Relaxed structures: Ge2Si3C3Sn2

Biaxial strain was applied to Ge2Si3C3Sn2 in the (0001) plane. Positive strain is tensile. Indices refer to the conventional cell of the ordered crystal (R3m). The atoms and the rest of the lattice relaxed, so that the only stress is the imposed one.

Ge2Si3C3Sn2 (R3m), relaxed in PBE:
{"group": "R3m", "cell": {"a": 3.627, "c": 45.204}, "sites": [["C", "3a", 0, 0, 0.1365], ["C", "3a", 0, 0, 0.4047], ["C", "3a", 0, 0, 0.5982], ["Ge", "3a", 0, 0, 0.867], ["Ge", "3a", 0, 0, 0.9962], ["Si", "3a", 0, 0, 0.1783], ["Si", "3a", 0, 0, 0.6408], ["Si", "3a", 0, 0, 0.92], ["Sn", "3a", 0, 0, 0.0549], ["Sn", "3a", 0, 0, 0.4535]]}

Ge2Si3C3Sn2 (R3m), +0.8% biaxial strain in the (0001) plane, relaxed in PBE:
{"group": "R3m", "cell": {"a": 3.656, "c": 45.089}, "sites": [["C", "3a", 0, 0, 0.4017], ["C", "3a", 0, 0, 0.5954], ["C", "3a", 0, 0, 0.8636], ["Ge", "3a", 0, 0, 0.0039], ["Ge", "3a", 0, 0, 0.1332], ["Si", "3a", 0, 0, 0.0801], ["Si", "3a", 0, 0, 0.359], ["Si", "3a", 0, 0, 0.8215], ["Sn", "3a", 0, 0, 0.5464], ["Sn", "3a", 0, 0, 0.945]]}

Ge2Si3C3Sn2 (R3m), +1.6% biaxial strain in the (0001) plane, relaxed in PBE:
{"group": "R3m", "cell": {"a": 3.685, "c": 44.984}, "sites": [["C", "3a", 0, 0, 0.4017], ["C", "3a", 0, 0, 0.5955], ["C", "3a", 0, 0, 0.8636], ["Ge", "3a", 0, 0, 0.004], ["Ge", "3a", 0, 0, 0.1334], ["Si", "3a", 0, 0, 0.0801], ["Si", "3a", 0, 0, 0.3589], ["Si", "3a", 0, 0, 0.8214], ["Sn", "3a", 0, 0, 0.5464], ["Sn", "3a", 0, 0, 0.945]]}

Ge2Si3C3Sn2 (R3m), +2.4% biaxial strain in the (0001) plane, relaxed in PBE:
{"group": "R3m", "cell": {"a": 3.714, "c": 44.887}, "sites": [["C", "3a", 0, 0, 0.1364], ["C", "3a", 0, 0, 0.4044], ["C", "3a", 0, 0, 0.5983], ["Ge", "3a", 0, 0, 0.8664], ["Ge", "3a", 0, 0, 0.9959], ["Si", "3a", 0, 0, 0.1787], ["Si", "3a", 0, 0, 0.6413], ["Si", "3a", 0, 0, 0.9198], ["Sn", "3a", 0, 0, 0.0551], ["Sn", "3a", 0, 0, 0.4537]]}

Ge2Si3C3Sn2 (R3m), +2.4% biaxial strain in the (0001) plane, other dimensions held, relaxed in PBE:
{"group": "R3m", "cell": {"a": 3.714, "c": 45.205}, "sites": [["C", "3a", 0, 0, 0.1365], ["C", "3a", 0, 0, 0.4046], ["C", "3a", 0, 0, 0.5984], ["Ge", "3a", 0, 0, 0.8664], ["Ge", "3a", 0, 0, 0.9959], ["Si", "3a", 0, 0, 0.1786], ["Si", "3a", 0, 0, 0.6412], ["Si", "3a", 0, 0, 0.9198], ["Sn", "3a", 0, 0, 0.0551], ["Sn", "3a", 0, 0, 0.4537]]}
